Relaxed structures: TiSnS2Se2

Hydrostatic pressure was applied to TiSnS2Se2. The atoms and the lattice relaxed at each pressure.

TiSnS2Se2 (Pm), relaxed in r2SCAN+D3(BJ):
{"group": "Pm", "cell": {"a": 5.989, "b": 3.592, "c": 6.407, "beta": 90.56}, "sites": [["S", "1a", 0.7626, 0, 0.3393], ["S", "1b", 0.7584, 0.5, 0.8264], ["Se", "1a", 0.2478, 0, 0.6467], ["Se", "1b", 0.2545, 0.5, 0.1925], ["Sn", "1a", 0.0105, 0, 0.9922], ["Ti", "1b", 0.9663, 0.5, 0.5029]]}

TiSnS2Se2 (Pm), relaxed in rVV10:
{"group": "Pm", "cell": {"a": 6.007, "b": 3.62, "c": 6.591, "beta": 90.31}, "sites": [["S", "1a", 0.7571, 0, 0.6563], ["S", "1b", 0.7572, 0.5, 0.1754], ["Se", "1a", 0.2524, 0, 0.3608], ["Se", "1b", 0.2593, 0.5, 0.796], ["Sn", "1a", 0.0196, 0, 0.0129], ["Ti", "1b", 0.9545, 0.5, 0.4986]]}

TiSnS2Se2 (Pm), relaxed in HSE06+D3(BJ):
{"group": "Pm", "cell": {"a": 5.758, "b": 3.567, "c": 6.298, "beta": 91.01}, "sites": [["S", "1a", 0.7542, 0, 0.3409], ["S", "1b", 0.7478, 0.5, 0.8265], ["Se", "1a", 0.2572, 0, 0.6472], ["Se", "1b", 0.2624, 0.5, 0.1889], ["Sn", "1a", 0.007, 0, 0.9931], ["Ti", "1b", 0.9714, 0.5, 0.5034]]}

TiSnS2Se2 (Pm), at 2 GPa, relaxed in r2SCAN+D3(BJ):
{"group": "Pm", "cell": {"a": 5.742, "b": 3.566, "c": 6.353, "beta": 90.6}, "sites": [["S", "1a", 0.7533, 0, 0.3397], ["S", "1b", 0.7462, 0.5, 0.8246], ["Se", "1a", 0.2587, 0, 0.6486], ["Se", "1b", 0.265, 0.5, 0.1903], ["Sn", "1a", 0.0056, 0, 0.9937], ["Ti", "1b", 0.9711, 0.5, 0.503]]}

TiSnS2Se2 (Pm), at 2 GPa, relaxed in rVV10:
{"group": "Pm", "cell": {"a": 5.751, "b": 3.593, "c": 6.536, "beta": 90.34}, "sites": [["S", "1a", 0.7502, 0, 0.6567], ["S", "1b", 0.7429, 0.5, 0.1775], ["Se", "1a", 0.2627, 0, 0.3574], ["Se", "1b", 0.2704, 0.5, 0.8011], ["Sn", "1a", 0.012, 0, 0.0101], ["Ti", "1b", 0.9617, 0.5, 0.4972]]}

TiSnS2Se2 (Pm), at 2 GPa, relaxed in HSE06+D3(BJ):
{"group": "Pm", "cell": {"a": 5.579, "b": 3.541, "c": 6.247, "beta": 91.0}, "sites": [["S", "1a", 0.7467, 0, 0.3417], ["S", "1b", 0.7384, 0.5, 0.8245], ["Se", "1a", 0.2661, 0, 0.6488], ["Se", "1b", 0.2706, 0.5, 0.1873], ["Sn", "1a", 0.0024, 0, 0.9945], ["Ti", "1b", 0.9759, 0.5, 0.5031]]}

TiSnS2Se2 (Pm), at 4 GPa, relaxed in r2SCAN+D3(BJ):
{"group": "Pm", "cell": {"a": 5.578, "b": 3.55, "c": 6.309, "beta": 90.67}, "sites": [["S", "1a", 0.7468, 0, 0.3411], ["S", "1b", 0.7382, 0.5, 0.8224], ["Se", "1a", 0.2659, 0, 0.6504], ["Se", "1b", 0.2718, 0.5, 0.1881], ["Sn", "1a", 0.0004, 0, 0.9954], ["Ti", "1b", 0.9768, 0.5, 0.5025]]}

TiSnS2Se2 (Pm), at 4 GPa, relaxed in rVV10:
{"group": "Pm", "cell": {"a": 5.593, "b": 3.575, "c": 6.483, "beta": 90.15}, "sites": [["S", "1a", 0.7452, 0, 0.6566], ["S", "1b", 0.7342, 0.5, 0.1799], ["Se", "1a", 0.2692, 0, 0.3546], ["Se", "1b", 0.2772, 0.5, 0.804], ["Sn", "1a", 0.0058, 0, 0.0079], ["Ti", "1b", 0.9684, 0.5, 0.4969]]}

TiSnS2Se2 (Pm), at 4 GPa, relaxed in HSE06+D3(BJ):
{"group": "Pm", "cell": {"a": 5.46, "b": 3.517, "c": 6.207, "beta": 90.9}, "sites": [["S", "1a", 0.7413, 0, 0.343], ["S", "1b", 0.7321, 0.5, 0.8227], ["Se", "1a", 0.272, 0, 0.6501], ["Se", "1b", 0.2763, 0.5, 0.1861], ["Sn", "1a", 0.9984, 0, 0.9957], ["Ti", "1b", 0.9799, 0.5, 0.5024]]}

TiSnS2Se2 (Pm), at 6 GPa, relaxed in r2SCAN+D3(BJ):
{"group": "Pm", "cell": {"a": 5.48, "b": 3.528, "c": 6.268, "beta": 90.64}, "sites": [["S", "1a", 0.7423, 0, 0.342], ["S", "1b", 0.733, 0.5, 0.8213], ["Se", "1a", 0.2708, 0, 0.6513], ["Se", "1b", 0.2765, 0.5, 0.1872], ["Sn", "1a", 0.9976, 0, 0.9962], ["Ti", "1b", 0.9798, 0.5, 0.502]]}

TiSnS2Se2 (Pm), at 6 GPa, relaxed in rVV10:
{"group": "Pm", "cell": {"a": 5.491, "b": 3.554, "c": 6.434, "beta": 90.06}, "sites": [["S", "1a", 0.741, 0, 0.6563], ["S", "1b", 0.7286, 0.5, 0.1815], ["Se", "1a", 0.2738, 0, 0.3528], ["Se", "1b", 0.282, 0.5, 0.8059], ["Sn", "1a", 0.0014, 0, 0.0064], ["Ti", "1b", 0.9732, 0.5, 0.4972]]}

TiSnS2Se2 (Pm), at 6 GPa, relaxed in HSE06+D3(BJ):
{"group": "Pm", "cell": {"a": 5.376, "b": 3.495, "c": 6.169, "beta": 90.84}, "sites": [["S", "1a", 0.7371, 0, 0.344], ["S", "1b", 0.7275, 0.5, 0.8214], ["Se", "1a", 0.2764, 0, 0.651], ["Se", "1b", 0.2807, 0.5, 0.1853], ["Sn", "1a", 0.9957, 0, 0.9965], ["Ti", "1b", 0.9826, 0.5, 0.5018]]}
